Relaxed structures from a DFT study of interstitial C in MoTe2 (P63/mmc)

They can include metastable forms and reference structures, such as a clean host or a free molecule. Learned potentials proposed many of the starting structures, and made any amorphous part.

A periodic cell (CMo38Te76, charge -1, atomic moments summing to 0.9 μB), relaxed in r2SCAN+rVV10:
115
Lattice="-12.3977 -9.2029 0 -14.1688 6.1353 0 -7.0844 0 -14.1809" pbc="T T T"
Te -17.708 -8.182 -12.431
Te -26.571 -5.101 -12.395
Te -23.052 -5.108 -12.439
Te -19.488 -5.1 -12.435
Te -15.926 -5.113 -12.434
Te -28.337 -2.052 -12.415
Te -10.637 -2.055 -12.418
Te -24.802 -2.047 -12.41
Te -21.267 -2.019 -12.436
Te -17.708 -2.024 -12.431
Te -14.168 -2.048 -12.403
Te -26.569 1.02 -12.407
Te -23.034 1.03 -12.416
Te -19.482 1.031 -12.415
Te -15.943 1.026 -12.406
Te -12.404 1.019 -12.407
Te -8.863 1.021 -12.431
Te -21.253 4.083 -12.434
Te -17.697 4.091 -12.422
Mo -21.289 -4.066 -10.66
Mo -17.687 -4.069 -10.655
Mo -19.485 -7.16 -10.64
Mo -15.939 -7.153 -10.631
Mo -28.345 -4.088 -10.604
Mo -24.794 -4.089 -10.607
Mo -14.175 -4.097 -10.612
Mo -26.572 -1.026 -10.612
Mo -23.031 -1.012 -10.62
Mo -19.485 -1.02 -10.627
Mo -15.943 -1.016 -10.615
Mo -12.395 -1.026 -10.612
Mo -8.86 -1.036 -10.64
Mo -24.8 2.046 -10.611
Mo -21.259 2.048 -10.622
Mo -14.172 2.048 -10.611
Mo -17.711 2.052 -10.615
Mo -10.63 2.056 -10.632
Mo -19.479 5.1 -10.641
Te -17.704 -8.198 -8.856
Te -19.49 -5.055 -8.922
Te -8.866 1.006 -8.857
Te -23.015 -5.11 -8.821
Te -15.955 -5.114 -8.821
Te -12.402 -5.114 -8.814
Te -28.349 -2.038 -8.815
Te -24.797 -2.04 -8.815
Te -21.262 -2.04 -8.834
Te -17.713 -2.042 -8.83
Te -14.172 -2.045 -8.818
Te -10.621 -2.043 -8.817
Te -23.024 1.029 -8.816
Te -19.487 1.025 -8.826
Te -15.941 1.027 -8.813
Te -12.392 1.027 -8.822
Te -21.255 4.094 -8.829
Te -17.723 4.092 -8.814
Te -14.17 4.094 -8.81
Te -19.483 -6.728 -6.194
Te -12.431 -7.155 -5.27
Te -24.791 -4.091 -5.3
Te -14.184 -4.09 -5.303
Te -10.629 -4.069 -5.277
Te -23.046 -0.994 -5.309
Te -19.483 -0.989 -5.302
Te -15.918 -0.994 -5.308
Te -12.376 -1.014 -5.255
Te -17.708 2.063 -5.267
Te -14.135 2.058 -5.278
Te -15.962 5.119 -5.27
Te -16.068 -7.209 -5.226
Te -21.244 -4.041 -5.233
Te -17.724 -4.042 -5.233
Te -8.818 -0.971 -5.214
Te -5.355 -0.973 -5.216
Te -10.512 1.996 -5.225
Te -21.261 2.074 -5.245
C -7.09 1.753 -4.238
Mo -19.485 -5.462 -3.607
Mo -14.195 -8.185 -3.468
Mo -23.037 -5.125 -3.503
Mo -15.928 -5.125 -3.503
Mo -12.415 -5.091 -3.491
Mo -8.883 -5.119 -3.472
Mo -10.615 -2.052 -3.455
Mo -24.785 -2.042 -3.497
Mo -14.184 -2.048 -3.49
Mo -21.272 -1.929 -3.48
Mo -17.696 -1.929 -3.482
Mo -19.48 1.024 -3.474
Mo -15.916 1.029 -3.484
Mo -12.382 1.033 -3.461
Mo -17.716 4.09 -3.456
Mo -14.161 4.107 -3.488
Mo -7.087 -2.047 -3.417
Mo -8.774 0.983 -3.32
Mo -5.406 0.979 -3.321
Te -21.177 -4.112 -1.814
Te -17.79 -4.112 -1.815
Te -12.401 -7.151 -1.71
Te -15.937 -7.142 -1.652
Te -24.78 -4.082 -1.694
Te -14.193 -4.087 -1.688
Te -10.649 -4.101 -1.675
Te -7.093 -4.121 -1.67
Te -23.052 -1.019 -1.664
Te -19.481 -1.006 -1.664
Te -15.918 -1.004 -1.669
Te -12.409 -1.024 -1.69
Te -17.695 2.032 -1.685
Te -14.161 2.067 -1.687
Te -15.929 5.116 -1.68
Te -8.877 -1.083 -1.592
Te -5.295 -1.086 -1.593
Te -10.634 2.066 -1.645
Te -7.086 2.024 -1.431

A periodic cell (CMo38Te76, charge +1, atomic moments summing to 0.9 μB), relaxed in r2SCAN+rVV10:
115
Lattice="-12.3977 -9.2029 0 -14.1688 6.1353 0 -7.0844 0 -14.1809" pbc="T T T"
Te -17.71 -8.179 -12.43
Te -26.569 -5.113 -12.426
Te -23.026 -5.111 -12.432
Te -19.483 -5.113 -12.432
Te -15.941 -5.113 -12.429
Te -28.34 -2.043 -12.424
Te -24.797 -2.044 -12.432
Te -21.254 -2.042 -12.433
Te -17.713 -2.05 -12.427
Te -14.166 -2.049 -12.428
Te -10.628 -2.045 -12.433
Te -26.568 1.022 -12.431
Te -23.025 1.023 -12.435
Te -19.475 1.024 -12.433
Te -15.941 1.022 -12.426
Te -12.405 1.025 -12.433
Te -8.859 1.02 -12.435
Te -21.252 4.092 -12.433
Te -17.708 4.089 -12.427
Mo -19.484 -7.161 -10.639
Mo -15.942 -7.156 -10.629
Mo -28.337 -4.089 -10.63
Mo -24.795 -4.089 -10.633
Mo -21.253 -4.089 -10.638
Mo -17.711 -4.093 -10.631
Mo -14.168 -4.092 -10.632
Mo -26.566 -1.022 -10.633
Mo -23.025 -1.021 -10.637
Mo -19.481 -1.021 -10.636
Mo -15.939 -1.025 -10.634
Mo -12.398 -1.021 -10.635
Mo -8.855 -1.025 -10.637
Mo -24.795 2.044 -10.638
Mo -21.251 2.045 -10.64
Mo -17.709 2.045 -10.63
Mo -14.168 2.045 -10.629
Mo -10.628 2.045 -10.64
Mo -19.48 5.114 -10.635
Te -17.717 -8.18 -8.837
Te -23.022 -5.114 -8.842
Te -19.486 -5.117 -8.843
Te -15.94 -5.111 -8.834
Te -12.395 -5.113 -8.837
Te -28.338 -2.043 -8.835
Te -24.795 -2.043 -8.837
Te -21.254 -2.042 -8.843
Te -17.712 -2.046 -8.838
Te -14.168 -2.046 -8.837
Te -10.63 -2.048 -8.844
Te -23.023 1.024 -8.841
Te -19.483 1.024 -8.839
Te -15.939 1.02 -8.835
Te -12.394 1.024 -8.836
Te -8.858 1.021 -8.845
Te -21.251 4.087 -8.844
Te -17.711 4.092 -8.835
Te -14.169 4.092 -8.835
Te -24.787 -4.09 -5.357
Te -17.724 -4.08 -5.361
Te -21.257 -3.988 -5.398
Te -8.861 -1.137 -5.429
Te -19.505 -7.183 -5.328
Te -15.961 -7.157 -5.34
Te -12.412 -7.17 -5.344
Te -14.188 -4.099 -5.335
Te -10.647 -4.116 -5.336
Te -23.043 -1.013 -5.341
Te -19.465 -1.009 -5.342
Te -15.932 -1.02 -5.34
Te -12.39 -1.04 -5.332
Te -5.329 -1.037 -5.33
Te -21.248 2.024 -5.34
Te -17.7 2.045 -5.345
Te -14.157 2.047 -5.34
Te -10.62 2.014 -5.329
Te -15.936 5.109 -5.334
Mo -14.184 -8.179 -3.543
Mo -22.99 -5.057 -3.542
Mo -15.978 -5.113 -3.542
Mo -12.42 -5.133 -3.542
Mo -8.863 -5.119 -3.543
Mo -19.515 -5.045 -3.542
Mo -24.807 -2.053 -3.542
Mo -14.172 -2.051 -3.541
Mo -10.602 -2.067 -3.542
Mo -7.122 -2.067 -3.543
Mo -21.254 -2.012 -3.542
Mo -17.704 -2.045 -3.542
Mo -8.862 0.773 -3.542
Mo -19.467 1.024 -3.542
Mo -15.931 1.026 -3.541
Mo -12.387 1.013 -3.541
Mo -5.335 1.018 -3.543
C -8.828 2.826 -3.542
Mo -17.712 4.082 -3.543
Mo -14.146 4.091 -3.542
Te -12.388 -1.04 -1.751
Te -5.327 -1.037 -1.757
Te -10.619 2.014 -1.753
Te -7.106 2.019 -1.756
Te -15.937 5.108 -1.752
Te -15.96 -7.157 -1.745
Te -12.413 -7.171 -1.74
Te -24.786 -4.089 -1.727
Te -17.722 -4.08 -1.722
Te -14.187 -4.099 -1.748
Te -10.645 -4.116 -1.748
Te -7.079 -4.112 -1.746
Te -21.257 -3.989 -1.686
Te -8.859 -1.137 -1.656
Te -23.043 -1.013 -1.743
Te -19.465 -1.009 -1.742
Te -15.933 -1.02 -1.742
Te -17.701 2.046 -1.74
Te -14.156 2.047 -1.743

A periodic cell (CMo18Te36), relaxed in r2SCAN+rVV10:
55
Lattice="10.6266 0 0 5.3133 9.2029 0 0 0 14.1809" pbc="T T T"
Te 5.377 1.198 1.569
Te 10.646 4.052 1.715
Te 7.06 4.157 1.737
Te 5.206 7.152 1.653
Te 1.798 1.026 1.808
Te 8.826 1.04 1.833
Te 3.556 4.126 1.766
Te 8.867 7.111 1.894
Te 12.258 7.199 1.879
Mo 3.725 2.066 3.563
Mo 6.978 2.137 3.565
Mo 10.661 2.063 3.563
Mo 8.867 4.92 3.566
Mo 12.352 5.006 3.564
Mo 5.316 5.204 3.565
Mo 6.821 8.079 3.563
Mo 14.184 8.14 3.566
Mo 10.538 8.668 3.568
C 8.542 9.17 3.571
Te 8.866 7.107 5.241
Te 1.804 1.022 5.314
Te 8.83 1.04 5.296
Te 12.26 7.198 5.254
Te 10.648 4.047 5.414
Te 3.555 4.124 5.363
Te 7.06 4.157 5.393
Te 5.208 7.152 5.479
Te 5.376 1.202 5.563
Te 3.528 2.064 8.868
Te 7.087 2.068 8.87
Te 10.625 2.051 8.858
Te 5.304 5.131 8.865
Te 8.856 5.133 8.861
Te 12.39 5.134 8.859
Te 7.078 8.191 8.856
Te 10.613 8.203 8.859
Te 14.152 8.198 8.859
Mo 1.767 1.032 10.655
Mo 5.31 1.048 10.656
Mo 8.858 1.037 10.656
Mo 3.534 4.114 10.656
Mo 7.087 4.119 10.655
Mo 10.629 4.104 10.655
Mo 5.304 7.182 10.654
Mo 8.851 7.18 10.656
Mo 12.388 7.182 10.656
Te 3.527 2.062 12.445
Te 7.088 2.067 12.441
Te 5.307 5.131 12.446
Te 8.856 5.131 12.449
Te 10.625 2.05 12.454
Te 12.39 5.133 12.452
Te 7.078 8.19 12.454
Te 10.614 8.201 12.452
Te 14.153 8.197 12.453

A periodic cell (CMo18Te36, charge +2), relaxed in HSE06:
55
Lattice="10.6266 0 0 5.3133 9.2029 0 0 0 14.1809" pbc="T T T"
Te 1.766 1.028 1.757
Te 5.318 1.026 1.757
Te 8.855 1.013 1.761
Te 3.542 4.09 1.758
Te 7.088 4.086 1.758
Te 10.621 4.088 1.759
Te 5.317 7.151 1.76
Te 8.854 7.165 1.763
Te 12.393 7.152 1.76
Mo 3.538 2.041 3.527
Mo 7.083 2.038 3.528
Mo 10.618 2.039 3.527
Mo 5.313 5.102 3.527
Mo 8.85 5.11 3.527
Mo 12.39 5.104 3.527
Mo 7.076 8.181 3.528
Mo 10.624 8.181 3.527
Mo 14.165 8.165 3.528
Te 1.766 1.028 5.298
Te 5.317 1.025 5.297
Te 8.856 1.012 5.295
Te 3.542 4.089 5.296
Te 7.089 4.086 5.298
Te 10.622 4.087 5.296
Te 5.317 7.15 5.295
Te 8.854 7.164 5.293
Te 12.393 7.151 5.295
Te 8.855 5.247 8.717
Te 14.156 8.031 8.718
Te 7.126 2.008 8.838
Te 3.54 2.07 8.818
Te 12.355 5.086 8.826
Te 7.054 8.212 8.845
Te 10.562 2.013 8.865
Te 5.347 5.088 8.864
Te 10.651 8.213 8.855
Mo 8.846 0.703 10.609
Mo 1.771 1.065 10.609
Mo 5.326 1.076 10.609
C 8.957 2.709 10.605
Mo 3.51 4.079 10.608
Mo 7.284 4.164 10.607
Mo 10.478 4.191 10.609
Mo 12.427 7.13 10.609
Mo 5.275 7.174 10.608
Mo 8.858 7.176 10.608
Te 7.13 2.01 12.376
Te 10.568 2.008 12.355
Te 3.541 2.069 12.4
Te 5.349 5.088 12.35
Te 12.355 5.085 12.392
Te 7.055 8.21 12.37
Te 10.648 8.211 12.363
Te 8.854 5.245 12.499
Te 14.157 8.03 12.499

A periodic cell (CMo18Te36, charge +1, net moment 1 μB), relaxed in HSE06:
55
Lattice="10.6266 0 0 5.3133 9.2029 0 0 0 14.1809" pbc="T T T"
Te 1.768 1.023 1.748
Te 5.318 1.022 1.748
Te 3.541 4.086 1.749
Te 8.857 1.014 1.753
Te 7.089 4.085 1.75
Te 10.623 4.086 1.75
Te 5.317 7.15 1.75
Te 8.856 7.159 1.752
Te 12.395 7.151 1.752
Mo 3.539 2.037 3.519
Mo 7.083 2.037 3.521
Mo 10.622 2.038 3.521
Mo 5.312 5.101 3.52
Mo 8.851 5.108 3.52
Mo 12.39 5.102 3.52
Mo 7.079 8.176 3.52
Mo 10.624 8.177 3.52
Mo 14.166 8.166 3.521
Te 1.769 1.022 5.29
Te 5.317 1.022 5.291
Te 8.857 1.014 5.288
Te 3.542 4.085 5.288
Te 7.089 4.085 5.291
Te 10.622 4.086 5.29
Te 5.317 7.149 5.289
Te 8.856 7.158 5.29
Te 12.396 7.151 5.29
Te 3.54 2.053 8.843
Te 5.312 5.096 8.836
Te 12.38 5.092 8.814
Te 8.853 5.224 8.786
Te 14.162 8.065 8.751
Te 7.112 2.023 8.855
Te 10.601 2.013 8.857
Te 7.051 8.19 8.851
Te 10.657 8.195 8.856
Mo 8.857 0.775 10.614
Mo 1.77 1.037 10.617
Mo 5.328 1.049 10.616
C 8.893 2.834 10.615
Mo 3.52 4.091 10.616
Mo 7.136 4.149 10.616
Mo 10.598 4.148 10.615
Mo 5.269 7.145 10.616
Mo 12.434 7.125 10.615
Mo 8.861 7.203 10.614
Te 7.111 2.023 12.378
Te 10.601 2.014 12.372
Te 3.541 2.053 12.388
Te 5.312 5.096 12.394
Te 12.382 5.091 12.417
Te 8.853 5.224 12.445
Te 7.052 8.188 12.38
Te 10.655 8.193 12.374
Te 14.162 8.066 12.479

A periodic cell (CMo18Te36), relaxed in HSE06:
55
Lattice="10.6266 0 0 5.3133 9.2029 0 0 0 14.1809" pbc="T T T"
Te 1.771 1.015 1.745
Te 5.316 1.015 1.745
Te 8.857 1.014 1.748
Te 3.542 4.082 1.747
Te 7.088 4.081 1.747
Te 10.626 4.081 1.747
Te 5.315 7.15 1.748
Te 8.857 7.15 1.747
Te 12.397 7.15 1.749
Mo 3.54 2.031 3.518
Mo 7.081 2.033 3.519
Mo 10.625 2.033 3.519
Mo 5.313 5.1 3.518
Mo 8.853 5.101 3.518
Mo 12.391 5.1 3.518
Mo 7.081 8.17 3.519
Mo 10.624 8.171 3.519
Mo 14.166 8.167 3.519
Te 1.772 1.015 5.291
Te 5.316 1.015 5.292
Te 8.857 1.014 5.289
Te 3.542 4.081 5.287
Te 7.088 4.081 5.29
Te 10.626 4.081 5.29
Te 5.316 7.149 5.29
Te 8.857 7.149 5.291
Te 12.398 7.149 5.29
Te 5.28 5.116 8.795
Te 12.413 5.111 8.782
Te 14.167 8.121 8.802
Te 7.066 8.162 8.842
Te 7.065 2.021 8.851
Te 10.648 2.004 8.861
Te 3.546 2.054 8.865
Te 8.847 5.14 8.87
Te 10.646 8.164 8.851
Mo 8.854 0.901 10.614
Mo 1.789 0.998 10.618
Mo 5.316 1.007 10.617
C 8.861 3.062 10.619
Mo 3.529 4.134 10.617
Mo 6.984 4.129 10.619
Mo 10.728 4.132 10.618
Mo 5.292 7.123 10.616
Mo 12.422 7.11 10.616
Mo 8.857 7.189 10.615
Te 7.066 2.017 12.382
Te 10.648 2.003 12.374
Te 3.545 2.055 12.37
Te 5.279 5.117 12.438
Te 8.846 5.141 12.365
Te 14.168 8.118 12.429
Te 7.065 8.16 12.39
Te 10.645 8.162 12.381
Te 12.414 5.113 12.452

A periodic cell (CMo18Te36, charge -1, net moment 1 μB), relaxed in HSE06:
55
Lattice="10.6266 0 0 5.3133 9.2029 0 0 0 14.1809" pbc="T T T"
Te 1.775 1.019 1.71
Te 5.31 1.021 1.729
Te 8.849 1.015 1.712
Te 3.552 4.087 1.705
Te 7.081 4.084 1.702
Te 10.627 4.1 1.728
Te 5.313 7.138 1.727
Te 8.857 7.16 1.696
Te 12.396 7.159 1.697
Mo 3.526 2.049 3.488
Mo 7.087 2.048 3.487
Mo 10.623 2.024 3.483
Mo 5.315 5.082 3.493
Mo 8.822 5.131 3.473
Mo 12.424 5.129 3.472
Mo 7.096 8.171 3.475
Mo 10.623 8.157 3.487
Mo 14.151 8.166 3.478
Te 5.312 1.019 5.25
Te 8.846 1.002 5.247
Te 10.628 4.134 5.187
Te 5.317 7.15 5.247
Te 1.777 1.004 5.251
Te 3.54 4.089 5.272
Te 7.092 4.083 5.275
Te 8.849 7.16 5.265
Te 12.402 7.156 5.267
Te 10.633 2.505 7.955
Te 5.315 5.126 8.882
Te 8.876 5.185 8.947
Te 12.392 5.183 8.946
Te 10.629 8.232 8.893
Te 14.227 8.242 8.93
Te 7.031 8.252 8.923
Te 3.433 2.002 8.954
Te 7.164 2.004 8.967
C 10.63 1.749 9.883
Mo 10.644 3.728 10.518
Mo 3.562 4.089 10.647
Mo 7.075 4.102 10.646
Mo 5.294 1.022 10.705
Mo 5.328 7.145 10.708
Mo 8.84 7.286 10.694
Mo 12.404 7.277 10.692
Mo 1.673 0.976 10.816
Mo 8.956 0.978 10.808
Te 8.956 5.08 12.3
Te 12.31 5.076 12.304
Te 7.078 2.068 12.449
Te 5.318 5.079 12.447
Te 3.526 2.067 12.466
Te 7.077 8.128 12.544
Te 14.179 8.121 12.524
Te 10.63 8.214 12.483
Te 10.623 2.021 12.664

A periodic cell (CMo18Te36, charge -2), relaxed in HSE06:
55
Lattice="10.6266 0 0 5.3133 9.2029 0 0 0 14.1809" pbc="T T T"
Te 1.776 1.02 1.707
Te 5.311 1.028 1.721
Te 8.85 1.014 1.709
Te 3.549 4.09 1.702
Te 7.083 4.087 1.699
Te 10.627 4.099 1.724
Te 5.313 7.136 1.721
Te 8.861 7.158 1.692
Te 12.392 7.158 1.694
Mo 7.087 2.049 3.485
Mo 10.623 2.024 3.484
Mo 3.527 2.052 3.486
Mo 5.315 5.083 3.493
Mo 8.827 5.131 3.473
Mo 12.419 5.128 3.473
Mo 7.098 8.168 3.471
Mo 10.622 8.164 3.484
Mo 14.15 8.164 3.475
Te 8.845 1 5.247
Te 10.628 4.13 5.197
Te 5.317 7.151 5.246
Te 1.78 1.002 5.25
Te 5.312 1.024 5.252
Te 3.538 4.091 5.274
Te 7.095 4.085 5.277
Te 8.851 7.161 5.265
Te 12.398 7.158 5.267
Te 10.64 2.437 7.927
Te 5.312 5.118 8.882
Te 7.028 8.242 8.933
Te 14.228 8.228 8.926
Te 10.624 8.266 8.907
Te 3.418 1.998 8.973
Te 7.19 2.009 8.973
Te 8.919 5.214 8.967
Te 12.344 5.213 8.974
C 10.619 1.711 9.867
Mo 10.64 3.662 10.492
Mo 3.55 4.096 10.643
Mo 7.088 4.111 10.64
Mo 5.311 1.05 10.708
Mo 5.324 7.129 10.714
Mo 8.854 7.335 10.702
Mo 12.403 7.334 10.701
Mo 8.96 0.945 10.819
Mo 1.653 0.953 10.831
Te 8.996 5.09 12.271
Te 12.268 5.087 12.272
Te 7.096 2.081 12.448
Te 5.317 5.062 12.441
Te 3.516 2.075 12.458
Te 14.183 8.101 12.549
Te 10.627 8.254 12.492
Te 7.076 8.111 12.552
Te 10.616 2.005 12.667

A periodic cell (CMo18Te36, charge +2), relaxed in DD-RSH-CAM:
55
Lattice="10.6266 0 0 5.3133 9.2029 0 0 0 14.1809" pbc="T T T"
Te 1.766 1.028 1.753
Te 5.318 1.027 1.753
Te 8.856 1.013 1.756
Te 3.542 4.09 1.754
Te 7.089 4.086 1.754
Te 10.622 4.088 1.755
Te 5.318 7.151 1.756
Te 8.854 7.165 1.759
Te 12.393 7.152 1.756
Mo 3.538 2.041 3.527
Mo 7.084 2.038 3.528
Mo 10.618 2.038 3.527
Mo 5.313 5.102 3.527
Mo 8.85 5.11 3.527
Mo 12.389 5.103 3.527
Mo 7.075 8.181 3.528
Mo 10.624 8.181 3.527
Mo 14.165 8.165 3.528
Te 1.766 1.028 5.302
Te 5.318 1.026 5.301
Te 8.857 1.012 5.299
Te 3.542 4.089 5.3
Te 7.089 4.086 5.302
Te 10.622 4.088 5.3
Te 5.317 7.15 5.299
Te 8.854 7.164 5.297
Te 12.393 7.152 5.299
Te 8.855 5.248 8.71
Te 14.155 8.032 8.711
Te 7.125 2.009 8.832
Te 3.54 2.069 8.813
Te 12.354 5.085 8.821
Te 7.054 8.211 8.841
Te 10.564 2.012 8.861
Te 5.346 5.088 8.861
Te 10.651 8.213 8.851
Mo 8.847 0.704 10.609
Mo 1.773 1.063 10.609
Mo 5.326 1.075 10.609
C 8.957 2.709 10.605
Mo 3.509 4.078 10.608
Mo 7.286 4.165 10.606
Mo 10.476 4.191 10.609
Mo 12.427 7.129 10.609
Mo 5.273 7.175 10.608
Mo 8.859 7.176 10.608
Te 7.129 2.01 12.381
Te 10.57 2.008 12.359
Te 3.541 2.068 12.404
Te 5.348 5.088 12.353
Te 12.354 5.084 12.397
Te 7.055 8.208 12.375
Te 10.648 8.211 12.367
Te 8.853 5.246 12.507
Te 14.156 8.031 12.506

A periodic cell (CMo18Te36, charge +1, net moment 1 μB), relaxed in DD-RSH-CAM:
55
Lattice="10.6266 0 0 5.3133 9.2029 0 0 0 14.1809" pbc="T T T"
Te 1.769 1.023 1.744
Te 5.319 1.023 1.744
Te 8.857 1.015 1.749
Te 3.541 4.086 1.745
Te 7.089 4.085 1.746
Te 10.623 4.086 1.746
Te 5.317 7.15 1.746
Te 8.857 7.159 1.748
Te 12.395 7.151 1.748
Mo 3.539 2.037 3.519
Mo 7.083 2.037 3.521
Mo 10.622 2.038 3.521
Mo 5.312 5.101 3.52
Mo 8.851 5.108 3.52
Mo 12.39 5.102 3.52
Mo 7.079 8.176 3.52
Mo 10.624 8.177 3.52
Mo 14.166 8.166 3.521
Te 1.77 1.022 5.295
Te 5.318 1.022 5.295
Te 8.857 1.014 5.292
Te 3.542 4.085 5.293
Te 7.089 4.085 5.295
Te 10.623 4.086 5.294
Te 5.317 7.149 5.293
Te 8.856 7.158 5.294
Te 12.396 7.151 5.294
Te 14.161 8.065 8.747
Te 3.54 2.052 8.839
Te 5.312 5.095 8.832
Te 12.38 5.091 8.81
Te 8.853 5.224 8.782
Te 7.051 8.189 8.847
Te 7.112 2.023 8.851
Te 10.6 2.013 8.853
Te 10.657 8.195 8.852
Mo 8.858 0.775 10.614
Mo 1.77 1.037 10.617
Mo 5.328 1.049 10.616
C 8.893 2.834 10.615
Mo 3.52 4.091 10.616
Mo 7.136 4.149 10.616
Mo 10.598 4.148 10.615
Mo 5.269 7.145 10.616
Mo 12.434 7.125 10.615
Mo 8.861 7.204 10.614
Te 7.111 2.022 12.382
Te 10.6 2.014 12.376
Te 3.541 2.053 12.392
Te 5.311 5.096 12.398
Te 12.381 5.091 12.421
Te 8.852 5.223 12.449
Te 7.052 8.187 12.384
Te 10.655 8.193 12.378
Te 14.161 8.065 12.483

A periodic cell (CMo18Te36), relaxed in DD-RSH-CAM:
55
Lattice="10.6266 0 0 5.3133 9.2029 0 0 0 14.1809" pbc="T T T"
Te 1.771 1.016 1.741
Te 5.316 1.016 1.741
Te 8.857 1.014 1.744
Te 3.542 4.082 1.743
Te 7.088 4.082 1.743
Te 10.626 4.081 1.743
Te 5.316 7.15 1.744
Te 8.857 7.15 1.743
Te 12.397 7.15 1.745
Mo 3.54 2.031 3.518
Mo 7.081 2.033 3.519
Mo 10.625 2.033 3.519
Mo 5.313 5.1 3.518
Mo 8.853 5.101 3.518
Mo 12.391 5.1 3.518
Mo 7.081 8.17 3.519
Mo 10.624 8.171 3.519
Mo 14.166 8.167 3.519
Te 1.772 1.015 5.295
Te 5.316 1.016 5.296
Te 8.857 1.014 5.293
Te 3.542 4.081 5.291
Te 7.088 4.081 5.294
Te 10.626 4.081 5.295
Te 5.316 7.149 5.294
Te 8.857 7.149 5.295
Te 12.398 7.149 5.295
Te 7.065 2.021 8.847
Te 5.28 5.116 8.791
Te 12.412 5.111 8.778
Te 14.167 8.121 8.798
Te 7.065 8.162 8.838
Te 10.646 8.164 8.847
Te 10.648 2.004 8.857
Te 3.545 2.054 8.861
Te 8.847 5.14 8.866
Mo 8.854 0.901 10.614
Mo 1.789 0.998 10.618
Mo 5.316 1.007 10.617
C 8.861 3.062 10.619
Mo 3.53 4.134 10.617
Mo 6.985 4.129 10.619
Mo 10.728 4.132 10.618
Mo 5.292 7.123 10.616
Mo 12.422 7.11 10.616
Mo 8.857 7.189 10.615
Te 7.066 2.017 12.386
Te 10.648 2.003 12.378
Te 3.545 2.055 12.374
Te 5.279 5.117 12.442
Te 8.846 5.141 12.369
Te 14.168 8.118 12.433
Te 7.065 8.16 12.394
Te 10.644 8.162 12.385
Te 12.414 5.113 12.456

A periodic cell (CMo18Te36, charge -1, net moment 1 μB), relaxed in DD-RSH-CAM:
55
Lattice="10.6266 0 0 5.3133 9.2029 0 0 0 14.1809" pbc="T T T"
Te 1.776 1.019 1.706
Te 5.31 1.021 1.726
Te 8.849 1.015 1.709
Te 3.552 4.087 1.701
Te 7.081 4.085 1.698
Te 10.627 4.101 1.725
Te 5.313 7.138 1.724
Te 8.858 7.16 1.692
Te 12.396 7.159 1.693
Mo 3.526 2.049 3.489
Mo 7.086 2.048 3.487
Mo 10.623 2.024 3.483
Mo 5.315 5.082 3.494
Mo 8.821 5.132 3.473
Mo 12.425 5.129 3.472
Mo 7.096 8.17 3.476
Mo 10.623 8.157 3.488
Mo 14.15 8.165 3.479
Te 10.629 4.135 5.189
Te 1.777 1.004 5.255
Te 5.312 1.019 5.255
Te 8.847 1.002 5.25
Te 3.541 4.09 5.277
Te 7.093 4.084 5.281
Te 5.317 7.15 5.252
Te 8.849 7.16 5.27
Te 12.401 7.157 5.273
Te 10.633 2.501 7.951
Te 3.433 2.002 8.948
Te 5.314 5.128 8.876
Te 8.876 5.184 8.943
Te 12.393 5.182 8.941
Te 10.63 8.232 8.886
Te 14.226 8.241 8.923
Te 7.031 8.252 8.916
Te 7.162 2.004 8.963
C 10.631 1.749 9.887
Mo 10.644 3.728 10.519
Mo 3.563 4.088 10.646
Mo 7.074 4.101 10.645
Mo 5.293 1.022 10.704
Mo 5.328 7.147 10.707
Mo 8.84 7.287 10.694
Mo 12.403 7.277 10.691
Mo 1.674 0.977 10.816
Mo 8.957 0.977 10.806
Te 8.954 5.08 12.303
Te 12.311 5.076 12.307
Te 3.527 2.067 12.471
Te 7.077 2.067 12.452
Te 5.317 5.081 12.45
Te 7.076 8.128 12.55
Te 14.179 8.121 12.528
Te 10.63 8.214 12.488
Te 10.622 2.019 12.671

A periodic cell (CMo18Te36, charge -2), relaxed in DD-RSH-CAM:
55
Lattice="10.6266 0 0 5.3133 9.2029 0 0 0 14.1809" pbc="T T T"
Te 1.777 1.019 1.704
Te 5.311 1.029 1.718
Te 8.849 1.014 1.707
Te 3.549 4.091 1.698
Te 7.083 4.087 1.696
Te 10.627 4.1 1.721
Te 5.314 7.136 1.719
Te 8.861 7.158 1.688
Te 12.392 7.159 1.691
Mo 7.087 2.05 3.486
Mo 10.623 2.024 3.483
Mo 3.527 2.053 3.486
Mo 5.316 5.083 3.494
Mo 8.826 5.132 3.474
Mo 12.419 5.128 3.473
Mo 7.099 8.168 3.471
Mo 10.622 8.164 3.485
Mo 14.15 8.162 3.475
Te 10.628 4.131 5.199
Te 1.78 1.002 5.255
Te 5.312 1.024 5.256
Te 8.846 1 5.251
Te 3.539 4.091 5.279
Te 7.095 4.085 5.283
Te 5.317 7.151 5.251
Te 8.852 7.161 5.271
Te 12.398 7.158 5.272
Te 10.641 2.435 7.922
Te 5.312 5.12 8.877
Te 7.028 8.242 8.927
Te 14.228 8.228 8.92
Te 10.624 8.264 8.902
Te 3.419 1.998 8.967
Te 7.188 2.009 8.968
Te 8.917 5.212 8.962
Te 12.346 5.211 8.969
C 10.619 1.713 9.871
Mo 10.64 3.665 10.494
Mo 3.552 4.095 10.641
Mo 7.086 4.111 10.639
Mo 5.309 1.048 10.708
Mo 5.324 7.132 10.713
Mo 8.852 7.333 10.701
Mo 12.405 7.333 10.7
Mo 8.96 0.946 10.818
Mo 1.653 0.954 10.83
Te 8.993 5.09 12.274
Te 12.271 5.087 12.275
Te 5.317 5.063 12.445
Te 3.517 2.074 12.462
Te 7.094 2.08 12.45
Te 10.627 8.252 12.495
Te 7.075 8.112 12.556
Te 14.183 8.101 12.553
Te 10.615 2.005 12.673
